Relaxed structures: Pt2Sn2MoWS12

In Pt2Sn2MoWS12, every Sn atom was replaced by Ti, Zr or Nb. Each began in the structure of Pt2Sn2MoWS12, and the atoms and the lattice relaxed within its symmetry.

Pt2Sn2MoWS12 (C2), relaxed in rev-vdW-DF2 (VASP):
{"group": "C2", "cell": {"a": 12.665, "b": 10.92, "c": 6.303, "beta": 119.84}, "sites": [["Mo", "2a", 0, 0.3334, 0], ["Pt", "2a", 0, 0.6672, 0], ["Pt", "2b", 0, 0.1661, 0.5], ["S", "4c", 0.1211, 0.5014, 0.9858], ["S", "4c", 0.1217, 0.3164, 0.4403], ["S", "4c", 0.1218, 0.1826, 0.9382], ["S", "4c", 0.1219, 0.683, 0.4388], ["S", "4c", 0.122, 0.8174, 0.9384], ["S", "4c", 0.1227, 0.9992, 0.4897], ["Sn", "2a", 0, 0.0018, 0], ["Sn", "2b", 0, 0.4982, 0.5], ["W", "2b", 0, 0.8333, 0.5]]}

Pt2Ti2MoWS12 (C2), held on the lattice of Pt2Sn2MoWS12, spin-polarized, relaxed in rev-vdW-DF2 (VASP):
{"group": "C2", "cell": {"a": 12.675, "b": 10.918, "c": 6.304, "beta": 119.82}, "sites": [["Mo", "2a", 0, 0.6645, 0], ["Pt", "2a", 0, 0.3268, 0], ["Pt", "2b", 0, 0.8341, 0.5], ["S", "4c", 0.1105, 0.1597, 0.2852], ["S", "4c", 0.1119, 0.4929, 0.2812], ["S", "4c", 0.1136, 0.0002, 0.7741], ["S", "4c", 0.1246, 0.8249, 0.3025], ["S", "4c", 0.1248, 0.3321, 0.7972], ["S", "4c", 0.1276, 0.6748, 0.797], ["Ti", "2a", 0, 0.9716, 0], ["Ti", "2b", 0, 0.5336, 0.5], ["W", "2b", 0, 0.2004, 0.5]]}
